Relaxed structures from a DFT study of Ge on S's site in MoS2 (R3m)

They can include metastable forms and reference structures, such as a clean host or a free molecule. Learned potentials proposed many of the starting structures, and made any amorphous part.

A periodic cell (GeMo32S63), relaxed in r2SCAN+rVV10:
96
Lattice="-12.7017 0 0 -6.3508 -11 0 -6.3508 -3.6667 12.3898" pbc="T T T"
S -15.875 -9.171 1.543
S -12.701 -9.173 1.535
S -9.527 -9.171 1.543
S -6.35 -9.17 1.548
S -14.29 -6.421 1.535
S -11.113 -6.421 1.534
S -7.943 -6.418 1.537
S -4.759 -6.418 1.538
S -12.701 -3.674 1.544
S -9.525 -3.678 1.538
S -6.351 -3.672 1.543
S -3.176 -3.678 1.54
S -11.112 -0.923 1.548
S -7.933 -0.921 1.538
S -4.768 -0.921 1.54
S -1.588 -0.922 1.55
S -15.876 -11.013 4.678
S -12.702 -11.004 4.659
S -9.529 -11.012 4.677
S -14.294 -8.253 4.658
S -11.11 -8.252 4.658
S -17.475 -8.241 4.679
S -7.929 -8.239 4.678
S -15.881 -5.499 4.66
S -12.701 -5.499 4.657
S -9.522 -5.499 4.658
S -6.351 -5.506 4.665
S -14.301 -2.747 4.676
S -11.102 -2.748 4.675
S -7.943 -2.749 4.664
S -4.758 -2.749 4.665
S -19.051 -11 4.767
Mo -22.239 -12.84 6.239
Mo -15.867 -12.842 6.239
Mo -12.702 -12.836 6.214
Mo -14.284 -10.089 6.213
Mo -11.121 -10.088 6.213
Mo -19.054 -7.321 6.241
Mo -15.879 -7.326 6.214
Mo -12.703 -7.335 6.207
Mo -9.527 -7.325 6.214
Mo -17.468 -4.583 6.216
Mo -14.297 -4.588 6.212
Mo -11.106 -4.588 6.212
Mo -7.937 -4.583 6.214
Mo -17.422 -10.057 6.26
Mo -7.983 -10.058 6.255
Mo -12.703 -1.885 6.259
S -15.847 -11.004 7.788
S -12.701 -11.003 7.763
S -9.554 -11.001 7.788
S -17.45 -8.225 7.79
S -14.285 -8.249 7.761
S -11.119 -8.249 7.761
S -7.953 -8.224 7.79
S -15.877 -5.499 7.763
S -12.702 -5.505 7.759
S -9.524 -5.499 7.765
S -6.351 -5.484 7.775
S -14.303 -2.776 7.788
S -11.097 -2.778 7.788
S -7.924 -2.759 7.773
S -4.776 -2.759 7.773
Ge -19.053 -11.001 7.923
S -22.231 -12.84 10.823
S -19.052 -12.818 10.809
S -15.873 -12.841 10.825
S -12.701 -12.84 10.828
S -20.623 -10.097 10.81
S -17.483 -10.099 10.807
S -14.286 -10.092 10.823
S -11.116 -10.091 10.824
S -19.053 -7.332 10.824
S -15.879 -7.334 10.822
S -12.7 -7.338 10.824
S -9.524 -7.332 10.825
S -17.467 -4.586 10.828
S -14.293 -4.588 10.824
S -11.108 -4.589 10.825
S -7.937 -4.587 10.829
Mo -20.64 -11.921 12.369
Mo -17.466 -11.921 12.369
Mo -14.289 -11.923 12.378
Mo -11.114 -11.923 12.377
Mo -19.053 -9.172 12.369
Mo -15.88 -9.172 12.36
Mo -12.702 -9.172 12.374
Mo -9.524 -9.172 12.362
Mo -17.467 -6.42 12.377
Mo -14.29 -6.422 12.373
Mo -11.114 -6.422 12.376
Mo -7.937 -6.42 12.379
Mo -15.879 -3.671 12.377
Mo -12.702 -3.669 12.362
Mo -9.525 -3.672 12.38
Mo -6.351 -3.671 12.384

A periodic cell (GeMo32S63, charge -1, atomic moments summing to 0.8 μB), relaxed in r2SCAN+rVV10:
96
Lattice="-12.7017 0 0 -6.3508 -11 0 -6.3508 -3.6667 12.3898" pbc="T T T"
Mo 0 0 0
S -12.701 -9.166 1.543
S -14.288 -6.417 1.543
S -11.115 -6.417 1.543
S -7.94 -6.415 1.55
S -4.762 -6.415 1.55
S -15.874 -9.165 1.55
S -9.529 -9.165 1.551
S -6.351 -9.166 1.555
S -12.702 -3.67 1.551
S -9.526 -3.669 1.55
S -6.351 -3.667 1.552
S -3.176 -3.669 1.551
S -11.113 -0.918 1.555
S -7.936 -0.917 1.55
S -4.765 -0.917 1.551
S -1.588 -0.918 1.556
S -12.701 -11.002 4.646
S -15.88 -5.498 4.646
S -12.701 -5.497 4.65
S -9.522 -5.497 4.645
S -6.351 -5.499 4.647
S -7.938 -2.749 4.647
S -4.762 -2.749 4.647
S -19.051 -10.997 4.726
S -15.872 -11.009 4.654
S -9.531 -11.008 4.653
S -14.293 -8.251 4.651
S -11.111 -8.251 4.651
S -17.471 -8.238 4.654
S -7.933 -8.238 4.653
S -14.3 -2.749 4.651
S -11.102 -2.75 4.65
Mo -17.43 -10.06 6.22
Mo -14.285 -10.089 6.198
Mo -11.12 -10.089 6.198
Mo -7.973 -10.061 6.218
Mo -15.881 -7.324 6.199
Mo -12.703 -7.333 6.198
Mo -9.524 -7.323 6.199
Mo -6.353 -7.32 6.214
Mo -14.298 -4.584 6.197
Mo -11.106 -4.584 6.198
Mo -7.936 -4.58 6.2
Mo -4.767 -4.58 6.2
Mo -12.702 -1.871 6.217
Mo -9.518 -1.839 6.213
Mo -6.351 -1.836 6.199
Mo -3.184 -1.837 6.212
S -14.291 -8.25 7.749
S -11.114 -8.25 7.749
S -12.702 -5.498 7.748
S -15.867 -11.004 7.766
S -12.702 -11.004 7.754
S -9.535 -11.002 7.766
S -17.463 -8.238 7.768
S -7.942 -8.238 7.768
S -15.881 -5.496 7.754
S -9.523 -5.496 7.755
S -6.351 -5.49 7.758
S -14.295 -2.755 7.765
S -11.107 -2.756 7.765
S -7.931 -2.753 7.758
S -4.77 -2.753 7.757
Ge -19.052 -11 7.949
S -22.231 -12.836 10.83
S -19.052 -12.827 10.819
S -15.872 -12.836 10.831
S -12.701 -12.835 10.834
S -20.634 -10.087 10.818
S -17.47 -10.087 10.817
S -14.287 -10.085 10.83
S -11.115 -10.085 10.83
S -19.052 -7.329 10.829
S -15.877 -7.331 10.829
S -12.701 -7.334 10.829
S -9.526 -7.331 10.83
S -17.465 -4.583 10.835
S -14.291 -4.585 10.831
S -11.111 -4.585 10.831
S -7.937 -4.583 10.835
Mo -20.64 -11.916 12.376
Mo -17.466 -11.916 12.376
Mo -14.29 -11.917 12.386
Mo -11.114 -11.917 12.386
Mo -19.053 -9.168 12.375
Mo -15.876 -9.165 12.379
Mo -12.702 -9.166 12.384
Mo -9.528 -9.165 12.38
Mo -17.465 -6.417 12.386
Mo -14.289 -6.418 12.384
Mo -11.115 -6.418 12.385
Mo -7.939 -6.417 12.386
Mo -15.877 -3.667 12.386
Mo -12.702 -3.669 12.38
Mo -9.527 -3.667 12.387

A periodic cell (GeMo32S63, charge +1, atomic moments summing to 2.5 μB), relaxed in r2SCAN+rVV10:
96
Lattice="-12.7017 0 0 -6.3508 -11 0 -6.3508 -3.6667 12.3898" pbc="T T T"
S -15.875 -9.169 1.549
S -12.701 -9.17 1.549
S -9.527 -9.169 1.549
S -14.289 -6.42 1.545
S -11.114 -6.42 1.544
S -12.702 -3.673 1.547
S -6.351 -9.171 1.551
S -7.938 -6.42 1.55
S -4.764 -6.42 1.55
S -9.526 -3.671 1.55
S -6.351 -3.671 1.553
S -3.175 -3.67 1.551
S -11.114 -0.921 1.551
S -7.939 -0.922 1.552
S -4.762 -0.922 1.553
S -1.587 -0.921 1.552
S -19.053 -10.998 4.643
S -15.876 -10.992 4.634
S -9.527 -10.992 4.634
S -17.459 -8.249 4.638
S -7.945 -8.248 4.639
S -14.284 -2.753 4.636
S -11.119 -2.754 4.638
S -4.759 -2.749 4.649
S -12.701 -10.994 4.652
S -14.288 -8.247 4.662
S -11.114 -8.247 4.661
S -15.871 -5.503 4.656
S -12.702 -5.501 4.662
S -9.534 -5.503 4.656
S -6.351 -5.503 4.654
S -7.942 -2.749 4.651
Mo -22.217 -12.824 6.199
Mo -19.052 -12.82 6.179
Mo -15.889 -12.823 6.2
Mo -12.701 -12.828 6.202
Mo -20.63 -10.087 6.176
Mo -17.477 -10.089 6.178
Mo -14.293 -10.085 6.208
Mo -11.11 -10.084 6.208
Mo -19.052 -7.347 6.202
Mo -15.882 -7.335 6.21
Mo -12.703 -7.332 6.216
Mo -9.524 -7.335 6.212
Mo -17.459 -4.585 6.205
Mo -14.288 -4.576 6.21
Mo -11.116 -4.576 6.212
Mo -7.944 -4.585 6.205
S -7.942 -2.747 7.748
S -4.757 -2.747 7.749
S -15.902 -11.003 7.754
S -12.7 -11.003 7.758
S -9.5 -11.003 7.753
S -17.48 -8.273 7.758
S -14.292 -8.254 7.764
S -11.112 -8.253 7.765
S -7.921 -8.273 7.757
S -15.877 -5.498 7.761
S -12.702 -5.497 7.765
S -9.524 -5.498 7.762
S -6.35 -5.504 7.75
S -14.279 -2.723 7.754
S -11.123 -2.722 7.754
Ge -19.051 -10.973 8.245
S -22.232 -12.839 10.834
S -19.052 -12.838 10.838
S -15.873 -12.84 10.834
S -12.702 -12.838 10.835
S -20.64 -10.088 10.836
S -17.465 -10.088 10.835
S -14.286 -10.088 10.836
S -11.116 -10.088 10.836
S -19.053 -7.331 10.832
S -15.876 -7.333 10.835
S -12.701 -7.336 10.835
S -9.527 -7.333 10.835
S -17.465 -4.585 10.835
S -14.29 -4.587 10.837
S -11.112 -4.587 10.837
S -7.938 -4.585 10.835
Mo -20.64 -11.92 12.379
Mo -17.466 -11.921 12.379
Mo -14.29 -11.921 12.386
Mo -11.115 -11.921 12.386
Mo -19.053 -9.172 12.376
Mo -15.872 -9.166 12.383
Mo -12.702 -9.169 12.385
Mo -9.532 -9.166 12.385
Mo -17.467 -6.42 12.384
Mo -14.289 -6.42 12.386
Mo -11.115 -6.42 12.386
Mo -7.938 -6.419 12.385
Mo -15.879 -3.67 12.386
Mo -12.702 -3.676 12.387
Mo -9.526 -3.67 12.387
Mo -6.351 -3.67 12.387

A periodic cell (GeMo16S31, charge +1, net moment 3 μB), relaxed in HSE06:
48
Lattice="6.3508 -3.6667 -6.1949 0 7.3333 -6.1949 6.3508 3.6667 6.1949" pbc="T T T"
Mo 6.352 3.665 -12.365
S 6.351 -1.838 -7.71
S 4.774 0.907 -7.734
S 7.93 0.907 -7.733
S 3.173 3.682 -7.738
S 6.351 3.67 -7.696
S 9.531 3.681 -7.738
S 1.585 6.421 -7.71
S 4.753 6.42 -7.727
S 7.95 6.42 -7.728
S 11.118 6.421 -7.71
Mo 4.766 -0.919 -6.18
Mo 7.938 -0.919 -6.18
Mo 3.19 1.839 -6.203
Mo 6.352 1.826 -6.198
Mo 9.514 1.839 -6.202
Mo 1.589 4.582 -6.184
Mo 4.756 4.586 -6.199
Mo 7.949 4.586 -6.2
Mo 11.116 4.583 -6.184
Mo 3.175 7.331 -6.175
Mo 6.352 7.315 -6.189
Mo 9.529 7.331 -6.176
S 4.761 0.937 -4.653
S 7.942 0.937 -4.653
S 3.185 3.656 -4.652
S 9.518 3.656 -4.652
S 6.351 -1.833 -4.639
S 1.588 6.411 -4.638
S 4.778 6.406 -4.643
S 7.926 6.406 -4.644
S 11.115 6.412 -4.638
Ge 6.354 3.697 -4.186
S 3.163 1.823 -1.525
S 6.351 1.83 -1.529
S 9.54 1.824 -1.525
S 4.77 4.576 -1.542
S 7.931 4.576 -1.543
S 6.352 7.349 -1.531
Mo 4.761 2.746 -0.003
Mo 7.943 2.746 -0.004
Mo 6.352 5.502 -0.01
S 3.183 1.839 1.548
S 6.352 1.833 1.529
S 9.521 1.839 1.547
S 4.762 4.586 1.523
S 7.941 4.586 1.523
S 6.352 7.323 1.541

A periodic cell (GeMo16S31), relaxed in HSE06:
48
Lattice="6.3508 -3.6667 -6.1949 0 7.3333 -6.1949 6.3508 3.6667 6.1949" pbc="T T T"
S 6.35 -1.833 -7.738
S 3.165 3.666 -7.729
S 1.589 6.418 -7.735
S 11.112 6.418 -7.735
S 6.35 3.671 -7.595
Mo 6.351 1.745 -6.168
Mo 4.683 4.626 -6.156
Mo 8.019 4.626 -6.158
S 6.351 -1.836 -4.673
S 4.729 0.881 -4.652
S 7.973 0.881 -4.652
S 1.581 6.418 -4.668
S 11.12 6.418 -4.669
S 3.127 3.654 -4.647
Ge 6.352 3.67 -4.6
S 9.574 3.654 -4.647
S 4.75 6.467 -4.641
S 7.952 6.466 -4.641
S 3.175 1.83 -1.553
S 6.35 1.844 -1.561
S 9.525 1.83 -1.554
S 4.778 4.574 -1.565
S 7.922 4.574 -1.564
S 6.35 7.34 -1.551
S 4.761 -0.904 -1.53
S 7.939 -0.904 -1.531
S 1.599 4.575 -1.538
S 11.103 4.575 -1.537
S 3.186 7.332 -1.535
Mo 3.175 0.013 -0.006
Mo 6.351 0.014 0
Mo 9.527 0.012 -0.007
Mo 1.602 2.74 -0.012
Mo 4.766 2.75 -0.023
Mo 7.936 2.749 -0.023
Mo 11.1 2.74 -0.012
Mo 3.188 5.491 -0.011
Mo 6.351 5.498 -0.024
Mo 9.514 5.49 -0.01
Mo 4.777 8.244 -0.009
Mo 7.925 8.243 -0.008
S 3.186 1.84 1.528
S 9.516 1.839 1.527
S 6.351 1.85 1.521
S 4.777 4.577 1.516
S 7.925 4.577 1.516
S 6.35 7.325 1.525
Mo 6.351 3.667 6.186

A periodic cell (GeMo16S31, charge -1, net moment 1 μB), relaxed in HSE06:
48
Lattice="6.3508 -3.6667 -6.1949 0 7.3333 -6.1949 6.3508 3.6667 6.1949" pbc="T T T"
S 6.352 -1.833 -7.736
S 6.352 3.67 -7.658
S 1.592 6.416 -7.733
S 11.113 6.416 -7.733
Mo 6.353 1.781 -6.2
Mo 4.722 4.607 -6.188
Mo 7.985 4.607 -6.189
S 6.353 -1.833 -4.671
S 4.754 0.907 -4.66
S 7.952 0.907 -4.66
S 3.164 3.658 -4.656
S 9.541 3.658 -4.656
S 1.589 6.414 -4.668
S 4.764 6.434 -4.651
S 7.942 6.433 -4.652
S 11.117 6.414 -4.668
Ge 6.353 3.664 -4.48
S 6.352 1.837 -1.556
S 4.771 4.578 -1.558
S 7.934 4.578 -1.558
S 4.769 -0.902 -1.537
S 7.935 -0.902 -1.538
S 3.178 1.831 -1.548
S 9.527 1.831 -1.548
S 1.605 4.577 -1.545
S 11.1 4.578 -1.545
S 3.186 7.323 -1.539
S 6.352 7.337 -1.547
S 9.519 7.324 -1.539
Mo 3.179 0.006 -0.006
Mo 6.353 0.011 0
Mo 9.527 0.006 -0.006
Mo 1.598 2.745 -0.01
Mo 4.77 2.749 -0.018
Mo 7.937 2.749 -0.018
Mo 11.108 2.745 -0.01
Mo 3.187 5.491 -0.007
Mo 6.353 5.495 -0.02
Mo 9.52 5.491 -0.006
Mo 4.771 8.244 -0.009
Mo 7.935 8.244 -0.009
S 3.186 1.838 1.528
S 6.353 1.845 1.524
S 9.52 1.838 1.528
S 4.775 4.578 1.52
S 7.931 4.578 1.52
S 6.353 7.324 1.525
Mo 6.353 3.665 6.188

A periodic cell (GeMo16S31, charge -2), relaxed in HSE06:
48
Lattice="6.3508 -3.6667 -6.1949 0 7.3333 -6.1949 6.3508 3.6667 6.1949" pbc="T T T"
S 6.352 -1.832 -7.731
S 6.353 3.668 -7.707
S 1.593 6.415 -7.73
S 11.111 6.415 -7.73
Mo 6.353 1.811 -6.222
Mo 4.75 4.593 -6.217
Mo 7.956 4.593 -6.216
S 6.353 -1.83 -4.671
S 4.772 0.928 -4.663
S 7.933 0.928 -4.663
S 3.195 3.664 -4.662
S 9.511 3.664 -4.662
S 1.595 6.413 -4.67
S 4.775 6.407 -4.661
S 7.931 6.407 -4.66
S 11.111 6.413 -4.669
Ge 6.351 3.662 -4.354
S 6.352 1.831 -1.555
S 4.762 4.584 -1.553
S 7.943 4.583 -1.554
S 4.776 -0.899 -1.543
S 7.929 -0.899 -1.543
S 3.178 1.833 -1.546
S 9.527 1.833 -1.546
S 1.609 4.581 -1.547
S 11.096 4.581 -1.548
S 3.186 7.315 -1.539
S 6.352 7.337 -1.544
S 9.518 7.315 -1.541
Mo 3.183 0.004 -0.007
Mo 6.353 0.011 0.004
Mo 9.523 0.003 -0.006
Mo 1.597 2.749 -0.008
Mo 11.11 2.75 -0.008
Mo 4.772 2.751 -0.02
Mo 7.934 2.751 -0.02
Mo 3.184 5.492 0.002
Mo 6.353 5.492 -0.021
Mo 9.524 5.492 0.002
Mo 4.767 8.243 -0.007
Mo 7.94 8.243 -0.008
S 3.188 1.837 1.528
S 6.353 1.843 1.526
S 9.519 1.838 1.527
S 4.775 4.578 1.523
S 7.932 4.578 1.522
S 6.353 7.321 1.526
Mo 6.353 3.664 6.189

A periodic cell (GeMo16S31, charge +2), relaxed in HSE06:
48
Lattice="6.3508 -3.6667 -6.1949 0 7.3333 -6.1949 6.3508 3.6667 6.1949" pbc="T T T"
Mo 6.35 3.661 -12.341
S 6.349 3.663 -7.833
S 6.35 -1.845 -7.689
S 1.581 6.424 -7.692
S 11.118 6.423 -7.692
Mo 6.354 1.859 -6.297
Mo 4.819 4.563 -6.28
Mo 7.881 4.558 -6.282
Mo 4.773 -0.911 -6.16
Mo 7.929 -0.912 -6.159
Mo 3.221 1.865 -6.218
Mo 9.485 1.862 -6.219
Mo 1.603 4.58 -6.179
Mo 11.098 4.579 -6.178
Mo 3.183 7.316 -6.157
Mo 6.351 7.286 -6.203
Mo 9.518 7.315 -6.158
S 4.811 1.013 -4.688
S 7.895 1.014 -4.686
S 3.26 3.662 -4.678
S 9.441 3.656 -4.677
S 4.823 6.339 -4.667
S 7.876 6.338 -4.667
S 6.35 -1.829 -4.621
S 1.595 6.401 -4.624
S 11.105 6.402 -4.624
Ge 6.393 3.746 -3.849
S 4.734 -0.919 -1.556
S 7.964 -0.919 -1.557
S 1.575 4.545 -1.571
S 11.127 4.547 -1.571
S 3.172 7.353 -1.574
S 9.529 7.356 -1.574
S 3.152 1.817 -1.5
S 6.35 1.829 -1.501
S 9.549 1.817 -1.5
S 4.747 4.579 -1.519
S 7.956 4.581 -1.517
S 6.35 7.351 -1.521
Mo 4.755 2.747 0.017
Mo 7.948 2.747 0.016
Mo 6.352 5.51 0.002
S 6.351 1.813 1.533
S 4.74 4.607 1.524
S 7.965 4.609 1.524
S 6.351 7.325 1.547
S 3.181 1.838 1.563
S 9.521 1.838 1.562

A periodic cell (GeMo16S31, net moment 2 μB), relaxed in HSE06:
48
Lattice="6.3508 -3.6667 -6.1949 0 7.3333 -6.1949 6.3508 3.6667 6.1949" pbc="T T T"
S 6.352 -1.827 -7.73
S 6.351 3.671 -7.677
S 4.765 6.422 -7.728
S 7.938 6.418 -7.727
Mo 6.361 1.807 -6.221
Mo 4.707 4.575 -6.195
Mo 7.999 4.565 -6.199
Mo 6.351 7.321 -6.186
Mo 9.531 7.332 -6.194
S 6.353 -1.831 -4.662
S 4.763 0.94 -4.673
S 7.949 0.937 -4.672
S 3.146 3.656 -4.656
S 9.557 3.652 -4.658
S 1.583 6.413 -4.666
S 4.756 6.409 -4.652
S 7.945 6.401 -4.655
S 11.122 6.412 -4.666
Ge 6.345 3.753 -4.391
S 1.593 4.575 -1.558
S 4.774 4.569 -1.558
S 7.934 4.569 -1.556
S 11.115 4.578 -1.553
S 3.198 7.327 -1.562
S 6.353 7.334 -1.555
S 9.508 7.327 -1.559
S 1.587 -0.91 -1.542
S 11.116 -0.91 -1.541
S 3.173 1.828 -1.542
S 6.353 1.822 -1.537
S 9.532 1.828 -1.539
Mo 0.002 0.003 -0.003
Mo 3.174 0.001 -0.001
Mo 4.766 2.742 -0.012
Mo 7.942 2.742 -0.01
Mo 1.595 2.751 -0.003
Mo 11.113 2.752 -0.001
Mo 3.186 5.507 -0.02
Mo 6.354 5.496 -0.024
Mo 9.521 5.51 -0.017
Mo 4.775 8.246 -0.016
Mo 7.93 8.248 -0.016
S 3.181 1.835 1.533
S 6.353 1.834 1.527
S 9.525 1.835 1.535
S 4.77 4.582 1.515
S 7.937 4.582 1.516
S 6.352 7.324 1.519

A periodic cell (GeMo16S31, charge +1, net moment 3 μB), relaxed in DD-RSH-CAM:
48
Lattice="6.3508 -3.6667 -6.1949 0 7.3333 -6.1949 6.3508 3.6667 6.1949" pbc="T T T"
Mo 6.352 3.664 -12.359
S 6.351 -1.839 -7.705
S 4.778 0.906 -7.729
S 7.925 0.906 -7.728
S 3.176 3.685 -7.735
S 6.351 3.671 -7.698
S 9.528 3.684 -7.736
S 1.584 6.423 -7.705
S 4.752 6.42 -7.725
S 7.951 6.421 -7.726
S 11.119 6.423 -7.706
Mo 4.764 -0.92 -6.178
Mo 7.94 -0.921 -6.178
Mo 3.193 1.838 -6.206
Mo 6.352 1.834 -6.195
Mo 9.511 1.838 -6.206
Mo 1.59 4.581 -6.183
Mo 4.766 4.585 -6.198
Mo 7.939 4.586 -6.2
Mo 11.114 4.581 -6.183
Mo 3.178 7.331 -6.171
Mo 6.351 7.314 -6.188
Mo 9.526 7.331 -6.172
S 4.764 0.94 -4.657
S 7.939 0.94 -4.657
S 3.192 3.656 -4.657
S 9.511 3.657 -4.658
S 6.352 -1.833 -4.638
S 1.59 6.41 -4.638
S 4.781 6.401 -4.644
S 7.922 6.401 -4.645
S 11.113 6.41 -4.638
Ge 6.355 3.701 -4.179
S 3.163 1.822 -1.525
S 6.351 1.827 -1.53
S 9.54 1.822 -1.525
S 4.77 4.575 -1.545
S 7.932 4.575 -1.545
S 6.351 7.352 -1.531
Mo 4.763 2.746 -0.008
Mo 7.94 2.746 -0.008
Mo 6.352 5.499 -0.017
S 3.185 1.841 1.547
S 6.351 1.832 1.527
S 9.518 1.841 1.546
S 4.761 4.587 1.518
S 7.942 4.587 1.518
S 6.352 7.32 1.537

A periodic cell (GeMo16S31), relaxed in DD-RSH-CAM:
48
Lattice="6.3508 -3.6667 -6.1949 0 7.3333 -6.1949 6.3508 3.6667 6.1949" pbc="T T T"
S 6.35 -1.834 -7.741
S 3.17 3.668 -7.728
S 9.531 3.667 -7.729
S 1.589 6.42 -7.735
S 4.763 6.426 -7.719
S 7.937 6.426 -7.719
S 11.111 6.42 -7.735
S 6.35 3.675 -7.607
Mo 6.351 1.758 -6.176
Mo 4.697 4.615 -6.15
Mo 8.005 4.614 -6.152
S 6.351 -1.832 -4.676
S 4.732 0.89 -4.66
S 7.97 0.89 -4.66
S 9.571 3.652 -4.65
S 1.582 6.417 -4.668
S 11.12 6.417 -4.668
S 3.13 3.652 -4.65
S 4.752 6.462 -4.641
S 7.949 6.461 -4.641
Ge 6.352 3.67 -4.529
S 3.176 1.828 -1.554
S 6.35 1.842 -1.56
S 9.525 1.828 -1.554
S 4.78 4.569 -1.568
S 7.921 4.569 -1.567
S 6.35 7.342 -1.551
S 1.599 4.577 -1.54
S 11.102 4.577 -1.539
Mo 3.174 0.012 -0.004
Mo 6.351 0.014 0.004
Mo 9.528 0.011 -0.005
Mo 1.6 2.739 -0.015
Mo 4.769 2.748 -0.025
Mo 7.933 2.748 -0.025
Mo 11.102 2.739 -0.015
Mo 3.19 5.492 -0.016
Mo 6.351 5.496 -0.029
Mo 9.513 5.491 -0.015
Mo 4.775 8.246 -0.01
Mo 7.927 8.246 -0.01
S 3.185 1.843 1.526
S 9.516 1.843 1.525
S 6.351 1.853 1.523
S 4.778 4.578 1.511
S 7.924 4.578 1.511
S 6.35 7.326 1.519
Mo 6.351 3.667 6.186

A periodic cell (GeMo16S31, charge -1, net moment 1 μB), relaxed in DD-RSH-CAM:
48
Lattice="6.3508 -3.6667 -6.1949 0 7.3333 -6.1949 6.3508 3.6667 6.1949" pbc="T T T"
S 6.352 -1.833 -7.735
S 6.352 3.67 -7.655
S 1.592 6.417 -7.733
S 11.113 6.417 -7.733
Mo 6.353 1.78 -6.202
Mo 4.721 4.607 -6.189
Mo 7.986 4.607 -6.19
S 6.353 -1.832 -4.673
S 4.755 0.908 -4.661
S 7.952 0.908 -4.661
S 3.165 3.658 -4.656
S 9.541 3.658 -4.657
S 1.589 6.414 -4.669
S 4.764 6.433 -4.652
S 7.942 6.432 -4.652
S 11.117 6.414 -4.669
Ge 6.353 3.664 -4.465
S 6.353 1.837 -1.555
S 4.771 4.577 -1.557
S 7.934 4.578 -1.557
S 4.77 -0.902 -1.537
S 7.935 -0.902 -1.538
S 3.178 1.831 -1.548
S 9.526 1.831 -1.548
S 1.606 4.577 -1.545
S 11.099 4.577 -1.545
S 3.187 7.323 -1.539
S 6.352 7.338 -1.547
S 9.519 7.324 -1.539
Mo 3.18 0.006 -0.006
Mo 6.353 0.011 0.001
Mo 9.527 0.006 -0.006
Mo 1.599 2.745 -0.01
Mo 4.77 2.749 -0.019
Mo 7.936 2.749 -0.019
Mo 11.108 2.745 -0.01
Mo 3.187 5.491 -0.007
Mo 6.353 5.494 -0.021
Mo 9.52 5.492 -0.006
Mo 4.771 8.244 -0.009
Mo 7.935 8.244 -0.009
S 3.186 1.838 1.527
S 6.353 1.845 1.524
S 9.52 1.838 1.527
S 4.775 4.578 1.519
S 7.931 4.578 1.519
S 6.353 7.324 1.524
Mo 6.353 3.665 6.187

A periodic cell (GeMo16S31, charge -2), relaxed in DD-RSH-CAM:
48
Lattice="6.3508 -3.6667 -6.1949 0 7.3333 -6.1949 6.3508 3.6667 6.1949" pbc="T T T"
S 6.353 -1.832 -7.731
S 6.353 3.668 -7.699
S 1.595 6.414 -7.729
S 11.11 6.414 -7.729
Mo 6.352 1.816 -6.215
Mo 4.754 4.59 -6.211
Mo 7.952 4.59 -6.21
S 6.353 -1.83 -4.673
S 4.772 0.93 -4.663
S 7.934 0.931 -4.664
S 3.198 3.663 -4.662
S 9.507 3.662 -4.661
S 1.597 6.411 -4.672
S 4.778 6.407 -4.661
S 7.928 6.407 -4.66
S 11.109 6.412 -4.672
Ge 6.35 3.662 -4.336
S 6.352 1.833 -1.564
S 4.763 4.584 -1.56
S 7.942 4.584 -1.561
S 4.776 -0.904 -1.54
S 7.928 -0.904 -1.54
S 3.18 1.834 -1.548
S 9.525 1.834 -1.548
S 1.604 4.583 -1.544
S 11.101 4.583 -1.545
S 3.181 7.317 -1.536
S 6.352 7.337 -1.546
S 9.523 7.316 -1.537
Mo 3.187 0.005 -0.007
Mo 6.353 0.015 0.004
Mo 9.52 0.004 -0.007
Mo 1.598 2.751 -0.008
Mo 4.775 2.753 -0.025
Mo 7.932 2.753 -0.025
Mo 11.109 2.751 -0.009
Mo 3.186 5.49 0.003
Mo 6.353 5.49 -0.026
Mo 9.523 5.491 0.002
Mo 4.765 8.239 -0.008
Mo 7.941 8.24 -0.009
S 3.19 1.839 1.524
S 6.353 1.846 1.525
S 9.516 1.839 1.524
S 4.777 4.577 1.521
S 7.93 4.578 1.52
S 6.353 7.318 1.524
Mo 6.353 3.663 6.188

A periodic cell (GeMo16S31, charge +2), relaxed in DD-RSH-CAM:
48
Lattice="6.3508 -3.6667 -6.1949 0 7.3333 -6.1949 6.3508 3.6667 6.1949" pbc="T T T"
Mo 6.35 3.66 -12.34
S 3.18 3.689 -7.768
S 6.349 3.662 -7.831
S 6.35 -1.845 -7.688
S 1.581 6.424 -7.691
S 11.118 6.423 -7.691
Mo 6.355 1.858 -6.297
Mo 4.821 4.563 -6.279
Mo 7.879 4.559 -6.281
Mo 4.773 -0.912 -6.16
Mo 7.929 -0.913 -6.159
Mo 3.222 1.866 -6.218
Mo 9.485 1.862 -6.219
Mo 1.603 4.58 -6.18
Mo 11.098 4.579 -6.179
Mo 3.183 7.317 -6.157
Mo 6.35 7.286 -6.202
Mo 9.518 7.316 -6.157
S 4.811 1.013 -4.689
S 7.895 1.013 -4.687
S 3.259 3.662 -4.679
S 9.441 3.656 -4.678
S 4.823 6.34 -4.667
S 7.876 6.339 -4.667
S 6.35 -1.829 -4.622
S 1.596 6.401 -4.625
S 11.104 6.402 -4.625
Ge 6.392 3.745 -3.852
S 4.734 -0.919 -1.555
S 7.964 -0.919 -1.556
S 1.575 4.544 -1.571
S 11.127 4.546 -1.571
S 3.17 7.353 -1.573
S 3.152 1.817 -1.5
S 6.349 1.829 -1.501
S 9.549 1.817 -1.5
S 4.747 4.578 -1.52
S 7.956 4.581 -1.518
S 6.35 7.352 -1.522
Mo 4.755 2.747 0.017
Mo 7.948 2.748 0.016
Mo 6.352 5.51 0.001
S 6.351 1.814 1.534
S 4.74 4.608 1.523
S 7.965 4.609 1.523
S 6.351 7.325 1.546
S 3.182 1.838 1.563
S 9.52 1.839 1.562
